Orthorhombic Sc3IrGaAl2Ge2 from first principles

This crystal was built from Sc3RuGaAl2Ge2 (Amm2) by replacing Ru by Ir.

How was it computed?
We optimised the atoms and lattice with plane-wave r2SCAN in our DFT code, keeping the symmetry. For comparison we relaxed it with PBEsol (our DFT code).

Computing times, on virtual CPUs of a shared AMD EPYC server
Method | k-points | One run
r2SCAN (our DFT code) | 8×5×5 | 85 s on 1 CPU
PBEsol (our DFT code) | 8×5×5 | 58 s on 1 CPU
MN15-L (VASP) | 8×5×5 | not given
rSCAN (GPAW) | 8×5×5 | not given
HSE06 (our DFT code) | 8×5×5 | 2.2 min on 4 CPUs
One run is the wall time to compute the 9-atom cell from scratch, at fixed geometry with those k-points, plus any analysis of its bands, orbitals and charges, which differs between methods.

The resistivity is only the part that phonons cause in a perfect, ordered crystal, by the Boltzmann equation with harmonic phonons and no thermal expansion. In tests, half of 74 compounds measured 1.1 to 2 times r2SCAN's value, or 1.2 to 2.1 times PBEsol's, in part from their defects. A quarter measured more, carbides often several times as much, and a few about a third less than was computed. Spin-orbit coupling is left out, and can matter with Ir: in tests with Ta, W, Re, Ir and Pt, leaving it out put the resistivity 4 to 36% low. The mean over directions is the inverse of the mean conductivity, and is near a polycrystal's value.

Where are the atoms?
The crystal is orthorhombic (Amm2). Its primitive cell in JSON:
{"lattice_angstrom": [[4.07, 0.0, 0.0], [0.0, 5.7519, 3.3389], [0.0, -5.7519, 3.3389]], "species": ["Al", "Al", "Sc", "Sc", "Sc", "Ga", "Ge", "Ge", "Ir"], "fractional": [[0.5, 0.8172, 0.5828], [0.5, 0.5828, 0.8172], [0.0, 0.9964, 0.9964], [0.0, 0.5803, 0.1676], [0.0, 0.1676, 0.5803], [0.5, 0.3412, 0.3412], [0.5, 0.2483, 0.912], [0.5, 0.912, 0.2483], [0.0, 0.5871, 0.5871]]}

What does the calculation predict?
Formation energy (eV/atom): r2SCAN gives −0.940, PBEsol gives −0.890
Volume per atom (Å³): r2SCAN gives 17.37, PBEsol gives 17.07
Resistivity from phonons at 300 K (mean over directions), in μΩ cm: r2SCAN gives 42.3, PBEsol gives 38.9
Bulk modulus (GPa): PBEsol gives 115

It has no band gap in r2SCAN, and the states at the Fermi level are mainly Sc d. It has none in HSE06 either.

What is known of its stability?
At 0 K, r2SCAN finds no imaginary vibration in a supercell of 108 atoms.